Crystal record: Ti2NbC2Si (P63mc)

Ti2NbC2Si was derived from Ti2MoC2Si (P63mc; itself made from Ti3C2Si by substitution) by replacing Mo by Nb.

How was it computed?
The geometry is from r2SCAN (our DFT code, 500 eV cutoff) under symmetry constraints. Values from PBEsol (our DFT code) follow a separate relaxation.

Computing times, on virtual CPUs of a shared AMD EPYC server
Method | k-points | One run
r2SCAN (our DFT code) | 11×11×2 | 54 s on 1 CPU
PBEsol (our DFT code) | 11×11×2 | 34 s on 1 CPU
rSCAN (GPAW) | 11×11×2 | not given
HSE06 (our DFT code) | 10×10×2 | 56 s on 4 CPUs
One run is the wall time to compute the 12-atom cell from scratch, at fixed geometry with those k-points, plus any analysis of its bands, orbitals and charges, which differs between methods.

The formation energy's elemental references include diamond-cubic C. The resistivity is only the part that phonons cause in a perfect, ordered crystal, by the Boltzmann equation with harmonic phonons and no thermal expansion. In tests, half of 74 compounds measured 1.1 to 2 times r2SCAN's value, or 1.2 to 2.1 times PBEsol's, in part from their defects. A quarter measured more, carbides often several times as much, and a few about a third less than was computed. The mean over directions is the inverse of the mean conductivity, and is near a polycrystal's value.

Where are the atoms?
{"space_group": "P63mc (No. 186)", "abc_angstrom": [3.086, 3.086, 17.852], "angles": [90, 90, 120], "sites": [["C", "2b", 0.3333, 0.6667, 0.4269], ["C", "2b", 0.3333, 0.6667, 0.0688], ["Si", "2a", 0, 0, 0.2529], ["Ti", "2b", 0.6667, 0.3333, 0.364], ["Ti", "2a", 0, 0, 0.499], ["Nb", "2b", 0.6667, 0.3333, 0.1384]]}

What is known of its stability?
At 0 K, r2SCAN finds no imaginary vibration in a supercell of 600 atoms.

What does the calculation predict?
Formation energy (eV/atom): r2SCAN gives −0.876, PBEsol gives −0.845
Volume per atom (Å³): r2SCAN gives 12.27, PBEsol gives 12.02
Resistivity from phonons at 300 K (mean over directions), in μΩ cm: r2SCAN gives 18.1, PBEsol gives 17.1
Bulk modulus (GPa): PBEsol gives 214

It has no band gap in r2SCAN, and the states at the Fermi level are mainly Ti d and Nb d. It has none in HSE06 either.